Crystal record: HfRu2N3 (P-3m1)

This crystal was modelled from TiNb2N3 (P-3m1; itself made from NbN by substitution) by replacing Ti by Hf, then replacing Nb by Ru.

GPAW relaxed the cell in PBEsol, with GPAW's PBE PAW data sets, plane waves to 850 eV, Gaussian smearing of 0.1 eV. A copy was also relaxed with the machine-learned potential PET-MAD-S 1.6.

Computing times, on virtual CPUs of a shared server
Method | k-points | One run
PBEsol (GPAW) | 14×14×5 | 4.5 min on 2 CPUs
r2SCAN (VASP) | 14×14×5 | not given
PET-MAD-S 1.6 | n/a | under 1 s on 1 CPU
One run is the wall time to compute the 6-atom cell from scratch, at fixed geometry with those k-points, plus any analysis of its bands, orbitals and charges, which differs between methods.

A machine-learned potential finds that this structure, once disturbed, distorts and gains at least 87 meV per atom. The density of states is a broadened average over interpolated bands, and can be 20% or more from the value at the Fermi level itself.

{"space_group": "P-3m1 (No. 164)", "abc_angstrom": [3.237, 3.237, 6.615], "angles": [90, 90, 120], "sites": [["N", "2d", 0.6667, 0.3333, 0.1862], ["N", "1b", 0, 0, 0.5], ["Hf", "1a", 0, 0, 0], ["Ru", "2d", 0.3333, 0.6667, 0.3336]]}

Property | Method and value
Formation energy (eV/atom) | PBEsol gives −0.293, PET-MAD-S 1.6 gives −0.360
Volume per atom (Å³) | PBEsol gives 10.00, PET-MAD-S 1.6 gives 10.15
Bulk modulus (GPa) | PET-MAD-S 1.6 gives 287
Density of states at E_F (states/eV per atom) | PBEsol gives 0.61

It has no band gap in PBEsol, and the states at the Fermi level are mainly Ru d. In VASP, PBEsol gives a formation energy of −0.352 eV/atom. Local-orbital PBEsol in the program SIESTA disagrees on the formation energy, giving −0.577 eV/atom.

At 0 K, PET-MAD-S 1.6 finds it unstable, with imaginary vibration at the zone centre (down to 167i cm⁻¹).